Relaxed structures: SrAu2O4

In SrAu2O4, one Sr atom in 4 was replaced by Sc, Rb or Ba. All runs used one cell of 28 atoms, in which the atoms and the lattice relaxed.

Sc substituting for Sr in SrAu2O4 (I41/a), 1 in 4, spin-polarized, relaxed in r2SCAN (VASP):
{"group": "P-4", "cell": {"a": 6.088, "c": 10.168}, "sites": [["Au", "4h", 0.0027, 0.2439, 0.8728], ["Au", "4h", 0.2382, 0.5125, 0.6227], ["O", "4h", 0.135, 0.809, 0.6934], ["O", "4h", 0.1437, 0.2862, 0.0501], ["O", "4h", 0.2053, 0.6976, 0.4552], ["O", "4h", 0.2857, 0.3545, 0.7965], ["Sc", "1b", 0, 0, 0.5], ["Sr", "1c", 0.5, 0.5, 0], ["Sr", "2g", 0, 0.5, 0.2559]]}

Sc substituting for Sr in SrAu2O4 (I41/a), 1 in 4, spin-polarized, relaxed in PBEsol (VASP) (doubtful):
{"group": "P-4", "cell": {"a": 6.049, "c": 10.117}, "sites": [["Au", "4h", 0.0026, 0.2437, 0.8724], ["Au", "4h", 0.2383, 0.5118, 0.6219], ["O", "4h", 0.1364, 0.809, 0.6926], ["O", "4h", 0.1441, 0.2869, 0.05], ["O", "4h", 0.2035, 0.6971, 0.4544], ["O", "4h", 0.2862, 0.3547, 0.796], ["Sc", "1b", 0, 0, 0.5], ["Sr", "1c", 0.5, 0.5, 0], ["Sr", "2g", 0, 0.5, 0.2551]]}

Rb substituting for Sr in SrAu2O4 (I41/a), 1 in 4, spin-polarized, relaxed in r2SCAN (VASP):
{"group": "P-4", "cell": {"a": 6.303, "c": 10.233}, "sites": [["Au", "4h", 0.001, 0.7459, 0.8764], ["Au", "4h", 0.2547, 0.4902, 0.626], ["O", "4h", 0.1555, 0.2778, 0.0471], ["O", "4h", 0.1618, 0.7616, 0.7085], ["O", "4h", 0.2248, 0.6255, 0.4505], ["O", "4h", 0.2796, 0.3431, 0.7993], ["Rb", "1b", 0, 0, 0.5], ["Sr", "1c", 0.5, 0.5, 0], ["Sr", "2g", 0, 0.5, 0.2507]]}

Rb substituting for Sr in SrAu2O4 (I41/a), 1 in 4, spin-polarized, relaxed in PBEsol (VASP):
{"group": "P-4", "cell": {"a": 6.265, "c": 10.185}, "sites": [["Au", "4h", 0.0009, 0.7458, 0.8765], ["Au", "4h", 0.2551, 0.4908, 0.6262], ["O", "4h", 0.1565, 0.2784, 0.0471], ["O", "4h", 0.1623, 0.7628, 0.7087], ["O", "4h", 0.2245, 0.6269, 0.4507], ["O", "4h", 0.2802, 0.3425, 0.7994], ["Rb", "1b", 0, 0, 0.5], ["Sr", "1c", 0.5, 0.5, 0], ["Sr", "2g", 0, 0.5, 0.2511]]}

Ba substituting for Sr in SrAu2O4 (I41/a), 1 in 4, relaxed in r2SCAN (VASP):
{"group": "P-4", "cell": {"a": 6.28, "c": 10.24}, "sites": [["Au", "4h", 0.0001, 0.7479, 0.8761], ["Au", "4h", 0.2539, 0.4943, 0.6263], ["Ba", "1b", 0, 0, 0.5], ["O", "4h", 0.154, 0.2789, 0.0477], ["O", "4h", 0.1565, 0.7713, 0.7055], ["O", "4h", 0.2215, 0.6348, 0.4505], ["O", "4h", 0.2808, 0.3454, 0.7994], ["Sr", "1c", 0.5, 0.5, 0], ["Sr", "2g", 0, 0.5, 0.2472]]}

Ba substituting for Sr in SrAu2O4 (I41/a), 1 in 4, relaxed in PBEsol (VASP):
{"group": "P-4", "cell": {"a": 6.24, "c": 10.187}, "sites": [["Au", "4h", 0, 0.7479, 0.8761], ["Au", "4h", 0.2538, 0.4948, 0.6263], ["Ba", "1b", 0, 0, 0.5], ["O", "4h", 0.1547, 0.2796, 0.0477], ["O", "4h", 0.1568, 0.7726, 0.7053], ["O", "4h", 0.2209, 0.6364, 0.4506], ["O", "4h", 0.2813, 0.345, 0.7995], ["Sr", "1c", 0.5, 0.5, 0], ["Sr", "2g", 0, 0.5, 0.2473]]}
